Relaxed structures: PbO2

In PbO2, one Pb atom in 8 was replaced by Si, V or Nb. All runs used one cell of 24 atoms, in which the atoms and the lattice relaxed.

PbO2 (P42/mnm), relaxed in BEEF-vdW (VASP):
{"group": "P4_2/mnm", "cell": {"a": 5.101, "c": 3.468}, "sites": [["O", "4g", 0.1922, 0.1922, 0.5], ["Pb", "2a", 0, 0, 0]]}

Si substituting for Pb in PbO2 (P42/mnm), 1 in 8, relaxed in r2SCAN (VASP):
{"group": "Imm2", "cell": {"a": 6.976, "b": 13.098, "c": 7.12}, "sites": [["O", "2a", 0, 0, 0.3153], ["O", "2a", 0, 0, 0.7193], ["O", "2b", 0, 0.5, 0.3011], ["O", "2b", 0, 0.5, 0.697], ["O", "4d", 0, 0.252, 0.3086], ["O", "4d", 0, 0.2523, 0.6934], ["O", "8e", 0.1734, 0.0996, 0.9969], ["O", "8e", 0.1916, 0.3696, 0.0042], ["Pb", "2b", 0, 0.5, 0.9985], ["Pb", "4d", 0, 0.1235, 0.503], ["Pb", "4d", 0, 0.2387, 0.0029], ["Pb", "4d", 0, 0.3783, 0.4986], ["Si", "2a", 0, 0, 0.9589]]}

Si substituting for Pb in PbO2 (P42/mnm), 1 in 8, relaxed in PBEsol (Quantum ESPRESSO):
{"group": "Imm2", "cell": {"a": 6.973, "b": 13.09, "c": 7.098}, "sites": [["O", "2a", 0, 0, 0.3119], ["O", "2a", 0, 0, 0.7192], ["O", "2b", 0, 0.5, 0.3015], ["O", "2b", 0, 0.5, 0.6967], ["O", "4d", 0, 0.2517, 0.3086], ["O", "4d", 0, 0.252, 0.6931], ["O", "8e", 0.1738, 0.1, 0.9978], ["O", "8e", 0.1915, 0.3697, 0.0039], ["Pb", "2b", 0, 0.5, 0.9985], ["Pb", "4d", 0, 0.1231, 0.5024], ["Pb", "4d", 0, 0.2389, 0.0024], ["Pb", "4d", 0, 0.3781, 0.4987], ["Si", "2a", 0, 0, 0.9621]]}

Si substituting for Pb in PbO2 (P42/mnm), 1 in 8, relaxed in BEEF-vdW (VASP):
{"group": "Imm2", "cell": {"a": 7.134, "b": 13.259, "c": 7.32}, "sites": [["O", "2a", 0, 0, 0.3048], ["O", "2a", 0, 0, 0.6996], ["O", "2b", 0, 0.5, 0.2806], ["O", "2b", 0, 0.5, 0.675], ["O", "4d", 0, 0.2469, 0.307], ["O", "4d", 0, 0.2487, 0.6903], ["O", "8e", 0.1712, 0.4015, 0.0051], ["O", "8e", 0.191, 0.1306, 0.9956], ["Pb", "2a", 0, 0, 0.003], ["Pb", "4d", 0, 0.1215, 0.5029], ["Pb", "4d", 0, 0.2616, 0.9956], ["Pb", "4d", 0, 0.3755, 0.4936], ["Si", "2b", 0, 0.5, 0.0482]]}

V substituting for Pb in PbO2 (P42/mnm), 1 in 8, relaxed in r2SCAN (VASP):
24
Lattice="-4.983 4.987 0 -4.9864 -4.9904 0 4.9847 0.0017 6.7283" pbc="T T T"
V -4.979 -4.712 0.015
O -3.617 -3.609 0.015
O -6.547 -1.499 0.015
Pb -4.979 -0.033 0.015
O -3.484 1.505 0.015
O -6.492 3.453 0.015
O -0.921 0.903 1.381
O -4.169 4.075 1.487
Pb -2.416 -2.463 1.692
O -4.018 -1.021 1.71
O -5.938 0.943 1.741
Pb -2.597 2.565 1.659
Pb 0.043 -0.038 3.321
O -1.542 3.481 3.321
O -3.44 -3.458 3.374
O -1.544 -1.508 3.437
Pb -4.941 -0.04 3.437
O -3.438 1.531 3.384
O 0.967 -1.019 5.048
O -0.953 0.944 5.017
Pb -2.598 -2.424 5.099
Pb -2.414 2.526 5.066
O -4.17 -0.914 5.271
O -0.923 -4.086 5.377

V substituting for Pb in PbO2 (P42/mnm), 1 in 8, relaxed in PBEsol (Quantum ESPRESSO):
24
Lattice="-4.9823 4.989 0 -4.985 -4.9916 0 4.9836 0.0013 6.7064" pbc="T T T"
V -4.976 -4.7 0.015
O -3.61 -3.604 0.015
O -6.551 -1.497 0.015
Pb -4.977 -0.031 0.015
O -3.476 1.503 0.015
O -6.485 3.444 0.015
O -0.915 0.904 1.373
O -4.176 4.075 1.48
Pb -2.416 -2.468 1.685
O -4.02 -1.022 1.703
O -5.932 0.94 1.738
Pb -2.603 2.573 1.655
Pb 0.047 -0.044 3.312
O -1.548 3.484 3.315
O -3.438 -3.458 3.36
O -1.549 -1.507 3.422
Pb -4.936 -0.045 3.424
O -3.437 1.533 3.376
O 0.964 -1.021 5.034
O -0.949 0.941 4.999
Pb -2.604 -2.417 5.081
Pb -2.415 2.523 5.051
O -4.177 -0.915 5.257
O -0.916 -4.086 5.363

V substituting for Pb in PbO2 (P42/mnm), 1 in 8, relaxed in BEEF-vdW (VASP):
24
Lattice="-5.1182 5.1239 0 -5.1117 -5.1173 0 5.1149 -0.0033 6.8307" pbc="T T T"
V -5.107 -4.76 0.015
O -6.75 -1.5 0.015
Pb -5.096 -0.033 0.015
O -8.82 1.405 0.015
O -3.562 1.551 0.015
O -6.69 3.491 0.015
O -0.912 0.942 1.378
O -4.316 4.179 1.538
Pb -2.471 -2.542 1.734
O -4.126 -1.064 1.726
Pb -2.702 2.674 1.684
O -6.064 0.974 1.774
O -3.505 -3.56 3.43
Pb 0.059 -0.059 3.392
O -3.508 1.561 3.431
O -1.605 3.586 3.371
O -1.601 -1.535 3.49
Pb -5.056 -0.056 3.468
O 0.989 -1.067 5.135
O -0.949 0.971 5.087
Pb -2.475 2.579 5.127
Pb -2.698 -2.446 5.177
O -4.313 -0.942 5.323
O -0.909 -4.179 5.483

V substituting for Pb in PbO2 (P42/mnm), 1 in 8, relaxed in LDA (SIESTA):
24
Lattice="-4.9494 4.917 0 -4.9242 -4.8917 0 4.9368 -0.0126 6.7676" pbc="T T T"
V -4.919 -4.612 0.015
O -6.686 -1.251 0.015
O -1.636 -1.274 0.015
Pb -4.882 -0.089 0.015
O -8.384 1.275 0.015
O -3.264 1.315 0.015
O -0.814 1 1.372
O -4.286 3.918 1.463
Pb -2.351 -2.419 1.683
O -4.196 -1.248 1.742
O -5.637 1.113 1.734
Pb -2.603 2.528 1.674
Pb 0.057 -0.051 3.335
O -3.195 -3.552 3.39
O -1.746 -1.265 3.436
O -3.208 1.352 3.407
O -1.758 3.639 3.362
Pb -4.879 -0.038 3.462
Pb -2.59 -2.376 5.124
O 0.741 -1.261 5.056
O -0.7 1.101 5.063
Pb -2.363 2.485 5.115
O -4.273 -0.986 5.335
O -0.801 -3.904 5.425

Nb substituting for Pb in PbO2 (P42/mnm), 1 in 8, relaxed in r2SCAN (VASP):
{"group": "Immm", "cell": {"a": 7.013, "b": 7.061, "c": 13.607}, "sites": [["Nb", "2a", 0, 0, 0], ["O", "4e", 0.2084, 0.5, 0.5], ["O", "4f", 0.1947, 0.5, 0], ["O", "8l", 0, 0.184, 0.1116], ["O", "8l", 0, 0.1959, 0.3745], ["O", "8m", 0.1935, 0.5, 0.249], ["Pb", "2c", 0, 0, 0.5], ["Pb", "4i", 0, 0, 0.2484], ["Pb", "4j", 0, 0.5, 0.1233], ["Pb", "4j", 0, 0.5, 0.3766]]}

Nb substituting for Pb in PbO2 (P42/mnm), 1 in 8, relaxed in PBEsol (Quantum ESPRESSO):
{"group": "Immm", "cell": {"a": 7.005, "b": 7.052, "c": 13.568}, "sites": [["Nb", "2a", 0, 0, 0], ["O", "4e", 0.2082, 0.5, 0.5], ["O", "4f", 0.1944, 0.5, 0], ["O", "8l", 0, 0.1839, 0.1114], ["O", "8l", 0, 0.1953, 0.3745], ["O", "8m", 0.1931, 0.5, 0.2493], ["Pb", "2c", 0, 0, 0.5], ["Pb", "4i", 0, 0, 0.2483], ["Pb", "4j", 0, 0.5, 0.1234], ["Pb", "4j", 0, 0.5, 0.3768]]}

Nb substituting for Pb in PbO2 (P42/mnm), 1 in 8, relaxed in BEEF-vdW (VASP):
{"group": "Immm", "cell": {"a": 7.146, "b": 7.2, "c": 13.797}, "sites": [["Nb", "2a", 0, 0, 0], ["O", "4e", 0.2094, 0.5, 0.5], ["O", "4f", 0.1945, 0.5, 0], ["O", "8l", 0, 0.1825, 0.1101], ["O", "8l", 0, 0.1952, 0.3744], ["O", "8m", 0.1929, 0.5, 0.2492], ["Pb", "2c", 0, 0, 0.5], ["Pb", "4i", 0, 0, 0.248], ["Pb", "4j", 0, 0.5, 0.1231], ["Pb", "4j", 0, 0.5, 0.3769]]}

Nb substituting for Pb in PbO2 (P42/mnm), 1 in 8, relaxed in LDA (SIESTA):
{"group": "Immm", "cell": {"a": 6.986, "b": 7.026, "c": 13.73}, "sites": [["Nb", "2a", 0, 0, 0], ["O", "4e", 0.2091, 0.5, 0.5], ["O", "4f", 0.1936, 0.5, 0], ["O", "8l", 0, 0.1827, 0.1103], ["O", "8l", 0, 0.1937, 0.3742], ["O", "8m", 0.1917, 0.5, 0.2499], ["Pb", "2c", 0, 0, 0.5], ["Pb", "4i", 0, 0, 0.2474], ["Pb", "4j", 0, 0.5, 0.1236], ["Pb", "4j", 0, 0.5, 0.3775]]}
